Relaxed structures: InAl5As3Sb3

In InAl5As3Sb3, one Sb atom in 9 (site 3 of 3) was replaced by Si, S or Ge. All runs used one cell of 36 atoms, in which the atoms and the lattice relaxed.

InAl5As3Sb3 (P3m1), relaxed in r2SCAN (VASP):
{"group": "P3m1", "cell": {"a": 4.232, "c": 20.861}, "sites": [["Al", "1a", 0, 0, 0.494], ["Al", "1a", 0, 0, 0.9958], ["Al", "1b", "1/3", "2/3", 0.341], ["Al", "1b", "1/3", "2/3", 0.8424], ["Al", "1c", "2/3", "1/3", 0.6682], ["As", "1a", 0, 0, 0.3758], ["As", "1a", 0, 0, 0.8775], ["As", "1c", "2/3", "1/3", 0.03], ["In", "1c", "2/3", "1/3", 0.1564], ["Sb", "1b", "1/3", "2/3", 0.2139], ["Sb", "1b", "1/3", "2/3", 0.7144], ["Sb", "1c", "2/3", "1/3", 0.5405]]}

InAl5As3Sb3 (P3m1), relaxed in PBEsol (VASP):
{"group": "P3m1", "cell": {"a": 4.227, "c": 20.845}, "sites": [["Al", "1a", 0, 0, 0.0045], ["Al", "1a", 0, 0, 0.5059], ["Al", "1b", "1/3", "2/3", 0.1575], ["Al", "1b", "1/3", "2/3", 0.6579], ["Al", "1c", "2/3", "1/3", 0.3317], ["As", "1a", 0, 0, 0.1228], ["As", "1a", 0, 0, 0.6244], ["As", "1c", "2/3", "1/3", 0.9703], ["In", "1c", "2/3", "1/3", 0.8444], ["Sb", "1b", "1/3", "2/3", 0.2854], ["Sb", "1b", "1/3", "2/3", 0.7857], ["Sb", "1c", "2/3", "1/3", 0.4594]]}

InAl5As3Sb3 (P3m1), relaxed in PBEsol+D3(BJ) (GPAW):
{"group": "P3m1", "cell": {"a": 4.178, "c": 20.595}, "sites": [["Al", "1a", 0, 0, 0.4941], ["Al", "1a", 0, 0, 0.9958], ["Al", "1b", "1/3", "2/3", 0.3418], ["Al", "1b", "1/3", "2/3", 0.8425], ["Al", "1c", "2/3", "1/3", 0.6682], ["As", "1a", 0, 0, 0.3753], ["As", "1a", 0, 0, 0.877], ["As", "1c", "2/3", "1/3", 0.0298], ["In", "1c", "2/3", "1/3", 0.1558], ["Sb", "1b", "1/3", "2/3", 0.2144], ["Sb", "1b", "1/3", "2/3", 0.7147], ["Sb", "1c", "2/3", "1/3", 0.5407]]}

InAl5As3Sb3 (P3m1), relaxed in rMS-RPBEl (VASP):
{"group": "P3m1", "cell": {"a": 4.262, "c": 21.014}, "sites": [["Al", "1a", 0, 0, 0.494], ["Al", "1a", 0, 0, 0.9961], ["Al", "1b", "1/3", "2/3", 0.3407], ["Al", "1b", "1/3", "2/3", 0.8422], ["Al", "1c", "2/3", "1/3", 0.668], ["As", "1a", 0, 0, 0.3757], ["As", "1a", 0, 0, 0.8776], ["As", "1c", "2/3", "1/3", 0.0307], ["In", "1c", "2/3", "1/3", 0.157], ["Sb", "1b", "1/3", "2/3", 0.2136], ["Sb", "1b", "1/3", "2/3", 0.7142], ["Sb", "1c", "2/3", "1/3", 0.5404]]}

InAl5As3Sb3 (P3m1), relaxed in HSE06 (VASP):
{"group": "P3m1", "cell": {"a": 4.227, "c": 20.84}, "sites": [["Al", "1a", 0, 0, 0.0043], ["Al", "1a", 0, 0, 0.5057], ["Al", "1b", "1/3", "2/3", 0.1579], ["Al", "1b", "1/3", "2/3", 0.659], ["Al", "1c", "2/3", "1/3", 0.3318], ["As", "1a", 0, 0, 0.1227], ["As", "1a", 0, 0, 0.6241], ["As", "1c", "2/3", "1/3", 0.9697], ["In", "1c", "2/3", "1/3", 0.8434], ["Sb", "1b", "1/3", "2/3", 0.2858], ["Sb", "1b", "1/3", "2/3", 0.7861], ["Sb", "1c", "2/3", "1/3", 0.4594]]}

InAl5As3Sb3 (P3m1), relaxed in LDA (CP2K):
{"group": "P3m1", "cell": {"a": 4.19, "c": 20.63}, "sites": [["Al", "1a", 0, 0, 0.0046], ["Al", "1a", 0, 0, 0.5053], ["Al", "1b", "1/3", "2/3", 0.1582], ["Al", "1b", "1/3", "2/3", 0.6579], ["Al", "1c", "2/3", "1/3", 0.3317], ["As", "1a", 0, 0, 0.1231], ["As", "1a", 0, 0, 0.6239], ["As", "1c", "2/3", "1/3", 0.9703], ["In", "1c", "2/3", "1/3", 0.844], ["Sb", "1b", "1/3", "2/3", 0.286], ["Sb", "1b", "1/3", "2/3", 0.7856], ["Sb", "1c", "2/3", "1/3", 0.4593]]}

Si substituting for Sb (site 3 of 3) in InAl5As3Sb3 (P3m1), 1 in 9, relaxed in r2SCAN (VASP):
{"group": "P31m", "cell": {"a": 7.263, "c": 20.902}, "sites": [["Al", "1a", 0, 0, 0.1665], ["Al", "1a", 0, 0, 0.6569], ["Al", "2b", "1/3", "2/3", 0.1595], ["Al", "2b", "1/3", "2/3", 0.6571], ["Al", "3c", 0, 0.3325, 0.0078], ["Al", "3c", 0, 0.3333, 0.5037], ["Al", "3c", 0, 0.6912, 0.3273], ["As", "3c", 0, 0.3316, 0.1247], ["As", "3c", 0, 0.3338, 0.6224], ["As", "3c", 0, 0.6663, 0.9718], ["In", "3c", 0, 0.6667, 0.8468], ["Sb", "1a", 0, 0, 0.785], ["Sb", "2b", "1/3", "2/3", 0.2867], ["Sb", "2b", "1/3", "2/3", 0.7851], ["Sb", "3c", 0, 0.6673, 0.4558], ["Si", "1a", 0, 0, 0.2838]]}

Si substituting for Sb (site 3 of 3) in InAl5As3Sb3 (P3m1), 1 in 9, relaxed in PBEsol (VASP):
{"group": "P31m", "cell": {"a": 7.252, "c": 20.861}, "sites": [["Al", "1a", 0, 0, 0.1661], ["Al", "1a", 0, 0, 0.657], ["Al", "2b", "1/3", "2/3", 0.1595], ["Al", "2b", "1/3", "2/3", 0.6574], ["Al", "3c", 0, 0.3326, 0.0075], ["Al", "3c", 0, 0.333, 0.5038], ["Al", "3c", 0, 0.6915, 0.3272], ["As", "3c", 0, 0.3315, 0.1248], ["As", "3c", 0, 0.3338, 0.6226], ["As", "3c", 0, 0.6663, 0.9718], ["In", "3c", 0, 0.6668, 0.8468], ["Sb", "1a", 0, 0, 0.7851], ["Sb", "2b", "1/3", "2/3", 0.2869], ["Sb", "2b", "1/3", "2/3", 0.7853], ["Sb", "3c", 0, 0.667, 0.4556], ["Si", "1a", 0, 0, 0.2834]]}

Si substituting for Sb (site 3 of 3) in InAl5As3Sb3 (P3m1), 1 in 9, relaxed in rMS-RPBEl (VASP):
{"group": "P31m", "cell": {"a": 7.313, "c": 21.049}, "sites": [["Al", "1a", 0, 0, 0.1667], ["Al", "1a", 0, 0, 0.657], ["Al", "2b", "1/3", "2/3", 0.1597], ["Al", "2b", "1/3", "2/3", 0.6573], ["Al", "3c", 0, 0.3326, 0.0076], ["Al", "3c", 0, 0.3333, 0.5036], ["Al", "3c", 0, 0.691, 0.3274], ["As", "3c", 0, 0.3315, 0.1247], ["As", "3c", 0, 0.3338, 0.6224], ["As", "3c", 0, 0.6663, 0.9715], ["In", "3c", 0, 0.6668, 0.8464], ["Sb", "1a", 0, 0, 0.7853], ["Sb", "2b", "1/3", "2/3", 0.287], ["Sb", "2b", "1/3", "2/3", 0.7855], ["Sb", "3c", 0, 0.6672, 0.4558], ["Si", "1a", 0, 0, 0.284]]}

Si substituting for Sb (site 3 of 3) in InAl5As3Sb3 (P3m1), 1 in 9, relaxed in LDA (CP2K):
{"group": "P31m", "cell": {"a": 7.191, "c": 20.645}, "sites": [["Al", "1a", 0, 0, 0.1667], ["Al", "1a", 0, 0, 0.6568], ["Al", "2b", "1/3", "2/3", 0.1601], ["Al", "2b", "1/3", "2/3", 0.6572], ["Al", "3c", 0, 0.3326, 0.0076], ["Al", "3c", 0, 0.333, 0.503], ["Al", "3c", 0, 0.6904, 0.3275], ["As", "3c", 0, 0.3315, 0.1251], ["As", "3c", 0, 0.3338, 0.6222], ["As", "3c", 0, 0.6663, 0.9718], ["In", "3c", 0, 0.6668, 0.8463], ["Sb", "1a", 0, 0, 0.7849], ["Sb", "2b", "1/3", "2/3", 0.2873], ["Sb", "2b", "1/3", "2/3", 0.7851], ["Sb", "3c", 0, 0.667, 0.4558], ["Si", "1a", 0, 0, 0.2842]]}

S substituting for Sb (site 3 of 3) in InAl5As3Sb3 (P3m1), 1 in 9, relaxed in r2SCAN (VASP):
{"group": "P31m", "cell": {"a": 7.301, "c": 20.691}, "sites": [["Al", "1a", 0, 0, 0.1612], ["Al", "1a", 0, 0, 0.6576], ["Al", "2b", "1/3", "2/3", 0.1577], ["Al", "2b", "1/3", "2/3", 0.6584], ["Al", "3c", 0, 0.3297, 0.0066], ["Al", "3c", 0, 0.3352, 0.504], ["Al", "3c", 0, 0.6872, 0.3281], ["As", "3c", 0, 0.3305, 0.1264], ["As", "3c", 0, 0.3348, 0.6228], ["As", "3c", 0, 0.6653, 0.9725], ["In", "3c", 0, 0.6667, 0.8449], ["S", "1a", 0, 0, 0.2849], ["Sb", "1a", 0, 0, 0.7859], ["Sb", "2b", "1/3", "2/3", 0.2857], ["Sb", "2b", "1/3", "2/3", 0.7863], ["Sb", "3c", 0, 0.6705, 0.4561]]}

S substituting for Sb (site 3 of 3) in InAl5As3Sb3 (P3m1), 1 in 9, relaxed in PBEsol (VASP):
{"group": "P31m", "cell": {"a": 7.299, "c": 20.615}, "sites": [["Al", "1a", 0, 0, 0.1616], ["Al", "1a", 0, 0, 0.6574], ["Al", "2b", "1/3", "2/3", 0.1571], ["Al", "2b", "1/3", "2/3", 0.6584], ["Al", "3c", 0, 0.3294, 0.006], ["Al", "3c", 0, 0.3353, 0.5042], ["Al", "3c", 0, 0.6877, 0.328], ["As", "3c", 0, 0.3304, 0.1264], ["As", "3c", 0, 0.335, 0.6234], ["As", "3c", 0, 0.665, 0.9725], ["In", "3c", 0, 0.6668, 0.8449], ["S", "1a", 0, 0, 0.2848], ["Sb", "1a", 0, 0, 0.7862], ["Sb", "2b", "1/3", "2/3", 0.2855], ["Sb", "2b", "1/3", "2/3", 0.7867], ["Sb", "3c", 0, 0.6706, 0.4562]]}

S substituting for Sb (site 3 of 3) in InAl5As3Sb3 (P3m1), 1 in 9, relaxed in rMS-RPBEl (VASP):
{"group": "P31m", "cell": {"a": 7.349, "c": 20.849}, "sites": [["Al", "1a", 0, 0, 0.1612], ["Al", "1a", 0, 0, 0.6579], ["Al", "2b", "1/3", "2/3", 0.1578], ["Al", "2b", "1/3", "2/3", 0.6587], ["Al", "3c", 0, 0.3297, 0.0063], ["Al", "3c", 0, 0.3353, 0.504], ["Al", "3c", 0, 0.6875, 0.3283], ["As", "3c", 0, 0.3308, 0.1262], ["As", "3c", 0, 0.3348, 0.623], ["As", "3c", 0, 0.6652, 0.9719], ["In", "3c", 0, 0.6668, 0.8445], ["S", "1a", 0, 0, 0.285], ["Sb", "1a", 0, 0, 0.7863], ["Sb", "2b", "1/3", "2/3", 0.2858], ["Sb", "2b", "1/3", "2/3", 0.7867], ["Sb", "3c", 0, 0.6705, 0.4563]]}

S substituting for Sb (site 3 of 3) in InAl5As3Sb3 (P3m1), 1 in 9, relaxed in HSE06 (VASP):
{"group": "P31m", "cell": {"a": 7.3, "c": 20.611}, "sites": [["Al", "1a", 0, 0, 0.1605], ["Al", "1a", 0, 0, 0.6575], ["Al", "2b", "1/3", "2/3", 0.1568], ["Al", "2b", "1/3", "2/3", 0.6582], ["Al", "3c", 0, 0.3301, 0.0071], ["Al", "3c", 0, 0.3354, 0.5036], ["Al", "3c", 0, 0.6874, 0.3277], ["As", "3c", 0, 0.3303, 0.1273], ["As", "3c", 0, 0.3346, 0.6228], ["As", "3c", 0, 0.665, 0.9727], ["In", "3c", 0, 0.6665, 0.8449], ["S", "1a", 0, 0, 0.2856], ["Sb", "1a", 0, 0, 0.7863], ["Sb", "2b", "1/3", "2/3", 0.2853], ["Sb", "2b", "1/3", "2/3", 0.7865], ["Sb", "3c", 0, 0.6711, 0.456]]}

S substituting for Sb (site 3 of 3) in InAl5As3Sb3 (P3m1), 1 in 9, relaxed in LDA (CP2K):
{"group": "P31m", "cell": {"a": 7.23, "c": 20.432}, "sites": [["Al", "1a", 0, 0, 0.162], ["Al", "1a", 0, 0, 0.6576], ["Al", "2b", "1/3", "2/3", 0.1579], ["Al", "2b", "1/3", "2/3", 0.6585], ["Al", "3c", 0, 0.3294, 0.0063], ["Al", "3c", 0, 0.3351, 0.5035], ["Al", "3c", 0, 0.6862, 0.3281], ["As", "3c", 0, 0.3307, 0.1266], ["As", "3c", 0, 0.3349, 0.6229], ["As", "3c", 0, 0.665, 0.9725], ["In", "3c", 0, 0.6668, 0.8446], ["S", "1a", 0, 0, 0.2851], ["Sb", "1a", 0, 0, 0.7859], ["Sb", "2b", "1/3", "2/3", 0.2858], ["Sb", "2b", "1/3", "2/3", 0.7864], ["Sb", "3c", 0, 0.6704, 0.4562]]}

Ge substituting for Sb (site 3 of 3) in InAl5As3Sb3 (P3m1), 1 in 9, relaxed in r2SCAN (VASP):
{"group": "P31m", "cell": {"a": 7.268, "c": 20.908}, "sites": [["Al", "1a", 0, 0, 0.1657], ["Al", "1a", 0, 0, 0.6569], ["Al", "2b", "1/3", "2/3", 0.1594], ["Al", "2b", "1/3", "2/3", 0.6571], ["Al", "3c", 0, 0.3327, 0.0075], ["Al", "3c", 0, 0.3332, 0.5038], ["Al", "3c", 0, 0.6892, 0.3279], ["As", "3c", 0, 0.3319, 0.1245], ["As", "3c", 0, 0.3337, 0.6224], ["As", "3c", 0, 0.6664, 0.9717], ["Ge", "1a", 0, 0, 0.2837], ["In", "3c", 0, 0.6668, 0.8466], ["Sb", "1a", 0, 0, 0.785], ["Sb", "2b", "1/3", "2/3", 0.2867], ["Sb", "2b", "1/3", "2/3", 0.7851], ["Sb", "3c", 0, 0.6671, 0.4562]]}

Ge substituting for Sb (site 3 of 3) in InAl5As3Sb3 (P3m1), 1 in 9, relaxed in PBEsol (VASP):
{"group": "P31m", "cell": {"a": 7.257, "c": 20.868}, "sites": [["Al", "1a", 0, 0, 0.1653], ["Al", "1a", 0, 0, 0.6571], ["Al", "2b", "1/3", "2/3", 0.1594], ["Al", "2b", "1/3", "2/3", 0.6574], ["Al", "3c", 0, 0.3328, 0.0072], ["Al", "3c", 0, 0.3329, 0.5039], ["Al", "3c", 0, 0.6895, 0.3278], ["As", "3c", 0, 0.3318, 0.1246], ["As", "3c", 0, 0.3337, 0.6227], ["As", "3c", 0, 0.6664, 0.9716], ["Ge", "1a", 0, 0, 0.2833], ["In", "3c", 0, 0.6668, 0.8466], ["Sb", "1a", 0, 0, 0.7851], ["Sb", "2b", "1/3", "2/3", 0.2869], ["Sb", "2b", "1/3", "2/3", 0.7853], ["Sb", "3c", 0, 0.6668, 0.456]]}

Ge substituting for Sb (site 3 of 3) in InAl5As3Sb3 (P3m1), 1 in 9, relaxed in PBEsol+D3(BJ) (GPAW):
{"group": "P31m", "cell": {"a": 7.176, "c": 20.649}, "sites": [["Al", "1a", 0, 0, 0.1648], ["Al", "1a", 0, 0, 0.657], ["Al", "2b", "1/3", "2/3", 0.1597], ["Al", "2b", "1/3", "2/3", 0.6573], ["Al", "3c", 0, 0.3328, 0.5039], ["Al", "3c", 0, 0.333, 0.007], ["Al", "3c", 0, 0.6887, 0.3282], ["As", "3c", 0, 0.3319, 0.1246], ["As", "3c", 0, 0.3337, 0.623], ["As", "3c", 0, 0.6665, 0.9715], ["Ge", "1a", 0, 0, 0.283], ["In", "3c", 0, 0.6669, 0.8466], ["Sb", "1a", 0, 0, 0.7847], ["Sb", "2b", "1/3", "2/3", 0.287], ["Sb", "2b", "1/3", "2/3", 0.785], ["Sb", "3c", 0, 0.6665, 0.456]]}

Ge substituting for Sb (site 3 of 3) in InAl5As3Sb3 (P3m1), 1 in 9, relaxed in rMS-RPBEl (VASP):
{"group": "P31m", "cell": {"a": 7.318, "c": 21.059}, "sites": [["Al", "1a", 0, 0, 0.1654], ["Al", "1a", 0, 0, 0.6571], ["Al", "2b", "1/3", "2/3", 0.1596], ["Al", "2b", "1/3", "2/3", 0.6574], ["Al", "3c", 0, 0.3329, 0.0073], ["Al", "3c", 0, 0.3332, 0.5038], ["Al", "3c", 0, 0.6892, 0.328], ["As", "3c", 0, 0.332, 0.1244], ["As", "3c", 0, 0.3337, 0.6225], ["As", "3c", 0, 0.6665, 0.9713], ["Ge", "1a", 0, 0, 0.2833], ["In", "3c", 0, 0.6668, 0.8463], ["Sb", "1a", 0, 0, 0.7853], ["Sb", "2b", "1/3", "2/3", 0.2869], ["Sb", "2b", "1/3", "2/3", 0.7855], ["Sb", "3c", 0, 0.6671, 0.4562]]}

Ge substituting for Sb (site 3 of 3) in InAl5As3Sb3 (P3m1), 1 in 9, relaxed in LDA (CP2K):
{"group": "P31m", "cell": {"a": 7.195, "c": 20.653}, "sites": [["Al", "1a", 0, 0, 0.166], ["Al", "1a", 0, 0, 0.6569], ["Al", "2b", "1/3", "2/3", 0.16], ["Al", "2b", "1/3", "2/3", 0.6572], ["Al", "3c", 0, 0.3328, 0.0073], ["Al", "3c", 0, 0.3329, 0.5032], ["Al", "3c", 0, 0.6887, 0.328], ["As", "3c", 0, 0.3318, 0.1248], ["As", "3c", 0, 0.3337, 0.6223], ["As", "3c", 0, 0.6664, 0.9717], ["Ge", "1a", 0, 0, 0.2841], ["In", "3c", 0, 0.6668, 0.8462], ["Sb", "1a", 0, 0, 0.7849], ["Sb", "2b", "1/3", "2/3", 0.2872], ["Sb", "2b", "1/3", "2/3", 0.7851], ["Sb", "3c", 0, 0.6668, 0.4562]]}
